Relaxed structures: Pb5Se2Te3

Films of Pb5Se2Te3 with (010) faces were cut to different thicknesses. Each has the bulk's composition, and bare surfaces. The in-plane lattice was held at the bulk's, and all atoms relaxed.

Pb5Se2Te3 (C2/m), relaxed in PBEsol (VASP):
{"group": "C2/m", "cell": {"a": 14.091, "b": 6.327, "c": 9.965, "beta": 134.95}, "sites": [["Pb", "2a", 0, 0, 0], ["Pb", "4i", 0.0922, 0.5, 0.7787], ["Pb", "4i", 0.2022, 0, 0.5912], ["Se", "4i", 0.2046, 0.5, 0.6057], ["Te", "2b", 0, 0.5, 0], ["Te", "4i", 0.1072, 0, 0.804]]}

The (010) surface of Pb5Se2Te3 (C2/m), 6.3 Å film, relaxed in PBEsol (VASP):
20
Lattice="9.972 -0.0009 0 -0.0099 9.965 0 0 0 16.1599" pbc="T T F"
Te 0 0 6.361
Te 3.907 1.988 6.382
Te 6.055 7.976 6.382
Pb 7 1.109 6.624
Pb 2.962 8.855 6.624
Pb 0.928 3.102 6.806
Se 7.935 4.016 6.763
Pb 4.981 4.982 6.822
Se 2.027 5.948 6.763
Pb 9.034 6.862 6.806
Pb 0 0 9.337
Se 7.018 0.966 9.397
Pb 4.053 1.88 9.354
Pb 5.909 8.085 9.354
Se 2.944 8.999 9.397
Pb 7.953 3.873 9.536
Pb 2.009 6.092 9.536
Te 1.074 2.994 9.778
Te 4.981 4.982 9.799
Te 8.888 6.97 9.778

The (010) surface of Pb5Se2Te3 (C2/m), 9.5 Å film, relaxed in PBEsol (VASP):
30
Lattice="9.972 -0.0009 0 -0.0099 9.965 0 0 0 19.3197" pbc="T T F"
Te 0 0 6.487
Te 3.91 1.957 6.488
Te 6.052 8.007 6.488
Pb 0.942 3.132 6.6
Pb 4.981 4.982 6.6
Pb 9.02 6.832 6.6
Pb 7.018 1.119 6.743
Se 7.925 4.014 6.683
Se 2.037 5.95 6.683
Pb 2.945 8.845 6.743
Pb 0 0 9.66
Se 7.013 0.98 9.66
Pb 4.041 1.892 9.66
Te 1.052 3.001 9.66
Pb 7.958 3.912 9.66
Te 4.981 4.982 9.66
Pb 2.004 6.052 9.66
Te 8.91 6.963 9.66
Pb 5.921 8.072 9.66
Se 2.949 8.984 9.66
Pb 7.018 1.119 12.577
Se 7.925 4.014 12.636
Se 2.037 5.95 12.636
Pb 2.945 8.845 12.577
Pb 0.942 3.132 12.72
Pb 4.981 4.982 12.72
Pb 9.02 6.832 12.72
Te 0 0 12.833
Te 3.91 1.957 12.832
Te 6.052 8.007 12.832

The (010) surface of Pb5Se2Te3 (C2/m), 12.6 Å film, relaxed in PBEsol (VASP):
40
Lattice="9.972 -0.0009 0 -0.0099 9.965 0 0 0 22.4796" pbc="T T F"
Te 0 0 6.35
Te 3.914 1.975 6.361
Te 6.048 7.99 6.361
Pb 7.011 1.104 6.7
Pb 0.939 3.113 6.702
Pb 4.981 4.982 6.713
Pb 9.023 6.851 6.702
Pb 2.952 8.861 6.7
Se 7.93 4.008 6.765
Se 2.032 5.957 6.765
Pb 0 0 9.413
Pb 4.06 1.883 9.419
Pb 5.902 8.081 9.419
Se 7.018 0.961 9.534
Se 2.944 9.004 9.534
Pb 7.96 3.882 9.607
Pb 2.003 6.082 9.607
Te 1.076 2.997 9.705
Te 4.981 4.982 9.72
Te 8.887 6.967 9.705
Te 0 0 12.76
Te 3.905 1.985 12.774
Te 6.057 7.979 12.774
Pb 6.994 1.099 12.873
Se 7.935 4.021 12.945
Se 2.027 5.943 12.945
Pb 2.969 8.865 12.873
Pb 0.921 3.099 13.061
Pb 4.981 4.982 13.067
Pb 9.041 6.865 13.061
Se 7.023 0.974 15.714
Se 2.939 8.991 15.714
Pb 0 0 15.767
Pb 4.042 1.869 15.778
Pb 7.942 3.878 15.78
Pb 2.02 6.086 15.78
Pb 5.92 8.095 15.778
Te 1.067 3.007 16.119
Te 4.981 4.982 16.13
Te 8.895 6.957 16.119
